Relaxed structures: Hf3SnO8

In Hf3SnO8 at 3 GPa, every Sn atom was replaced by Si or Ge. Each began in the structure of Hf3SnO8, and the atoms and the lattice relaxed at 3 GPa within its symmetry.

Hf3SnO8 (P2/m), at 3 GPa, relaxed in PBEsol (CP2K):
{"group": "P2/m", "cell": {"a": 4.773, "b": 3.207, "c": 9.568, "beta": 90.23}, "sites": [["Hf", "1e", 0.5, 0.5, 0], ["Hf", "2m", 0.0004, 0, 0.2477], ["O", "2m", 0.3018, 0, 0.5996], ["O", "2m", 0.3028, 0, 0.0943], ["O", "2n", 0.1923, 0.5, 0.3445], ["O", "2n", 0.1964, 0.5, 0.8463], ["Sn", "1h", 0.5, 0.5, 0.5]]}

Hf3SiO8 (P2/m), at 3 GPa, relaxed in PBEsol (CP2K):
{"group": "P2/m", "cell": {"a": 4.604, "b": 3.103, "c": 9.279, "beta": 91.38}, "sites": [["Hf", "1e", 0.5, 0.5, 0], ["Hf", "2m", 0.0064, 0, 0.2673], ["O", "2m", 0.2993, 0, 0.0998], ["O", "2m", 0.3181, 0, 0.5861], ["O", "2n", 0.1894, 0.5, 0.8345], ["O", "2n", 0.2323, 0.5, 0.3664], ["Si", "1h", 0.5, 0.5, 0.5]]}

Hf3GeO8 (P2/m), at 3 GPa, relaxed in PBEsol (CP2K):
{"group": "P2/m", "cell": {"a": 4.683, "b": 3.143, "c": 9.375, "beta": 90.84}, "sites": [["Ge", "1h", 0.5, 0.5, 0.5], ["Hf", "1e", 0.5, 0.5, 0], ["Hf", "2m", 0.0032, 0, 0.2594], ["O", "2m", 0.3021, 0, 0.0984], ["O", "2m", 0.3157, 0, 0.5929], ["O", "2n", 0.1908, 0.5, 0.8401], ["O", "2n", 0.2104, 0.5, 0.3591]]}
